Relaxed structures: Fe2O3

In Fe2O3, one Fe atom in 16 was replaced by Ti, Cu or Ge. All runs used one cell of 40 atoms, in which the atoms and the lattice relaxed.

Ti substituting for Fe in Fe2O3 (R-3c), 1 in 16, spin-polarized, relaxed in r2SCAN:
{"group": "R3", "cell": {"a": 9.951, "c": 13.617}, "sites": [["Fe", "3a", 0, 0, 0.1418], ["Fe", "3a", 0, 0, 0.656], ["Fe", "3a", 0, 0, 0.8464], ["Fe", "9b", 0.0004, 0.5007, 0.3516], ["Fe", "9b", 0.0006, 0.5014, 0.8606], ["Fe", "9b", 0.0037, 0.5011, 0.6544], ["Fe", "9b", 0.1678, 0.8277, 0.483], ["O", "9b", 0.0136, 0.8418, 0.5832], ["O", "9b", 0.0139, 0.3409, 0.5835], ["O", "9b", 0.0199, 0.1842, 0.0797], ["O", "9b", 0.02, 0.6828, 0.0787], ["O", "9b", 0.1467, 0.0003, 0.7492], ["O", "9b", 0.1591, 0.1493, 0.2507], ["O", "9b", 0.1637, 0.6677, 0.582], ["O", "9b", 0.1673, 0.4883, 0.0779], ["Ti", "3a", 0, 0, 0.3518]]}

Ti substituting for Fe in Fe2O3 (R-3c), 1 in 16, spin-polarized, relaxed in PBEsol (doubtful):
{"group": "R3", "cell": {"a": 9.414, "c": 13.291}, "sites": [["Fe", "3a", 0, 0, 0.1524], ["Fe", "3a", 0, 0, 0.6538], ["Fe", "3a", 0, 0, 0.846], ["Fe", "9b", 0.0006, 0.5001, 0.3454], ["Fe", "9b", 0.0011, 0.5007, 0.8438], ["Fe", "9b", 0.167, 0.3353, 0.988], ["Fe", "9b", 0.1684, 0.8282, 0.4907], ["O", "9b", 0.0008, 0.1559, 0.7495], ["O", "9b", 0.0016, 0.8413, 0.2473], ["O", "9b", 0.0091, 0.3338, 0.5829], ["O", "9b", 0.0094, 0.676, 0.0831], ["O", "9b", 0.0095, 0.8323, 0.5824], ["O", "9b", 0.0095, 0.1768, 0.0825], ["O", "9b", 0.1608, 0.4885, 0.0861], ["O", "9b", 0.1661, 0.6749, 0.585], ["Ti", "3a", 0, 0, 0.3473]]}

Cu substituting for Fe in Fe2O3 (R-3c), 1 in 16, spin-polarized, relaxed in r2SCAN (doubtful):
{"group": "R3", "cell": {"a": 10.161, "c": 13.748}, "sites": [["Cu", "3a", 0, 0, 0.3485], ["Fe", "3a", 0, 0, 0.1446], ["Fe", "3a", 0, 0, 0.6447], ["Fe", "3a", 0, 0, 0.8552], ["Fe", "9b", 0.0035, 0.4999, 0.1432], ["Fe", "9b", 0.1664, 0.8312, 0.9781], ["Fe", "9b", 0.1667, 0.3335, 0.6877], ["Fe", "9b", 0.167, 0.3347, 0.1875], ["O", "9b", 0.0011, 0.6531, 0.7509], ["O", "9b", 0.0057, 0.8509, 0.2521], ["O", "9b", 0.014, 0.8328, 0.584], ["O", "9b", 0.014, 0.3343, 0.5832], ["O", "9b", 0.0141, 0.1811, 0.0841], ["O", "9b", 0.1536, 0.0007, 0.7498], ["O", "9b", 0.1659, 0.6797, 0.5837], ["O", "9b", 0.17, 0.4881, 0.0847]]}

Cu substituting for Fe in Fe2O3 (R-3c), 1 in 16, spin-polarized, relaxed in PBEsol (doubtful):
{"group": "R3", "cell": {"a": 9.441, "c": 13.187}, "sites": [["Cu", "3a", 0, 0, 0.3598], ["Fe", "3a", 0, 0, 0.16], ["Fe", "3a", 0, 0, 0.6516], ["Fe", "3a", 0, 0, 0.8432], ["Fe", "9b", 0.0029, 0.5004, 0.6547], ["Fe", "9b", 0.0055, 0.5039, 0.8458], ["Fe", "9b", 0.1669, 0.8314, 0.678], ["Fe", "9b", 0.1679, 0.3386, 0.4871], ["O", "9b", 0.002, 0.1569, 0.7474], ["O", "9b", 0.0081, 0.1726, 0.0839], ["O", "9b", 0.01, 0.6754, 0.0825], ["O", "9b", 0.0103, 0.3345, 0.5831], ["O", "9b", 0.011, 0.8322, 0.5814], ["O", "9b", 0.1558, 0.4761, 0.0873], ["O", "9b", 0.1641, 0.1592, 0.2482], ["O", "9b", 0.1673, 0.6756, 0.5823]]}

Ge substituting for Fe in Fe2O3 (R-3c), 1 in 16, spin-polarized, relaxed in r2SCAN:
{"group": "R3", "cell": {"a": 10.124, "c": 13.699}, "sites": [["Fe", "3a", 0, 0, 0.1407], ["Fe", "3a", 0, 0, 0.6425], ["Fe", "3a", 0, 0, 0.8443], ["Fe", "9b", 0.0012, 0.5013, 0.3541], ["Fe", "9b", 0.0015, 0.5021, 0.8549], ["Fe", "9b", 0.0075, 0.5033, 0.6434], ["Fe", "9b", 0.1667, 0.8329, 0.4785], ["Ge", "3a", 0, 0, 0.3503], ["O", "9b", 0.0023, 0.6524, 0.7511], ["O", "9b", 0.003, 0.1498, 0.7541], ["O", "9b", 0.0032, 0.3499, 0.2504], ["O", "9b", 0.013, 0.83, 0.5848], ["O", "9b", 0.0141, 0.184, 0.0849], ["O", "9b", 0.1474, 0.147, 0.2555], ["O", "9b", 0.1673, 0.0091, 0.4144], ["O", "9b", 0.1703, 0.1585, 0.9147]]}
